Relaxed structures: SnGe2SeTe2

One point defect at a time was put into SnGe2SeTe2: Se-on-Ge antisite (next to 6 Te); Sn vacancy. The perfect cell has 24 atoms. Its lattice was held, and the atoms relaxed.

SnGe2SeTe2 (P3m1), relaxed in LDA (VASP):
{"group": "P3m1", "cell": {"a": 4.149, "c": 10.35}, "sites": [["Ge", "1a", 0, 0, 0.6744], ["Ge", "1c", "2/3", "1/3", 0.3421], ["Se", "1a", 0, 0, 0.1717], ["Sn", "1b", "1/3", "2/3", 0.029], ["Te", "1b", "1/3", "2/3", 0.4859], ["Te", "1c", "2/3", "1/3", 0.8178]]}

A neutral Se-on-Ge antisite (next to 6 Te) in SnGe2SeTe2 (P3m1), 24-atom cell, relaxed in LDA (VASP):
{"group": "P3m1", "cell": {"a": 8.298, "c": 10.35}, "sites": [["Ge", "1b", "1/3", "2/3", 0.6584], ["Ge", "3d", 0.1666, 0.3332, 0.3238], ["Ge", "3d", 0.329, 0.1645, 0.6605], ["Se", "1c", "2/3", "1/3", 0.3393], ["Se", "1c", "2/3", "1/3", 0.828], ["Se", "3d", 0.1647, 0.3294, 0.8273], ["Sn", "1a", 0, 0, 0.988], ["Sn", "3d", 0.0007, 0.5004, 0.9701], ["Te", "1a", 0, 0, 0.5118], ["Te", "1b", "1/3", "2/3", 0.1804], ["Te", "3d", 0.0023, 0.5011, 0.5154], ["Te", "3d", 0.3292, 0.1646, 0.173]]}

A neutral Sn vacancy in SnGe2SeTe2 (P3m1), 24-atom cell, relaxed in LDA (VASP):
{"group": "P3m1", "cell": {"a": 8.298, "c": 10.35}, "sites": [["Ge", "1a", 0, 0, 0.6816], ["Ge", "1b", "1/3", "2/3", 0.3248], ["Ge", "3d", 0.0033, 0.5016, 0.6576], ["Ge", "3d", 0.3362, 0.1681, 0.3251], ["Se", "1b", "1/3", "2/3", 0.8286], ["Se", "3d", 0.3226, 0.1613, 0.8282], ["Sn", "3d", 0.1643, 0.3286, 0.9703], ["Te", "1a", 0, 0, 0.1799], ["Te", "1c", "2/3", "1/3", 0.5129], ["Te", "3d", 0.1678, 0.3356, 0.5129], ["Te", "3d", 0.5033, 0.0066, 0.1779]]}
